Crystal record: Y2Pt8GaAl (Cmmm)

This crystal was built from Y2Ni8GaAl (Cmmm; itself made from LaNi4Al by substitution) by replacing Ni by Pt.

How was it computed?
The geometry is from PBEsol (420 eV cutoff) under symmetry constraints. Values from the machine-learned potential PET-OMat-S follow a separate relaxation.

Computing times, on virtual CPUs of a shared Intel Xeon (Granite Rapids) server
Method | k-points | One run
PBEsol | 7×7×4 | 2.1 min on 1 CPU
r2SCAN | 7×7×4 | 3.9 min on 1 CPU
PET-OMat-S | n/a | under 1 s on 1 CPU
One run is the wall time to compute the 12-atom cell from scratch, at fixed geometry with those k-points, plus any analysis of its bands, orbitals and charges, which differs between methods.

The density of states is a broadened average over interpolated bands, and can be 20% or more from the value at the Fermi level itself.

What does the calculation predict?
Method | Formation energy (eV/atom) | Volume per atom (Å³) | Bulk modulus (GPa) | Density of states within 0.4 eV of E_F (states/eV per atom)
PBEsol | −0.923 | 17.30 | n/a | 0.39
PET-OMat-S | −0.928 | 17.98 | 161 | n/a

It has no band gap in PBEsol.

What is known of its stability?
At 0 K, PET-OMat-S finds no imaginary vibration in a supercell of 48 atoms.

Where are the atoms?
The crystal is orthorhombic (Cmmm). Its primitive cell in JSON:
{"lattice_angstrom": [[0.0, -2.7198, -4.3269], [0.0, -2.7198, 4.3269], [-8.8212, 0.0, 0.0]], "species": ["Al", "Pt", "Pt", "Pt", "Pt", "Pt", "Pt", "Pt", "Pt", "Ga", "Y", "Y"], "fractional": [[0.0, 0.0, 0.5], [0.1634, 0.8366, 0.2511], [0.8366, 0.1634, 0.2511], [0.0, 0.5, 0.5], [0.5, 0.0, 0.5], [0.1634, 0.8366, 0.7489], [0.8366, 0.1634, 0.7489], [0.0, 0.5, 0.0], [0.5, 0.0, 0.0], [0.0, 0.0, 0.0], [0.5, 0.5, 0.2493], [0.5, 0.5, 0.7507]]}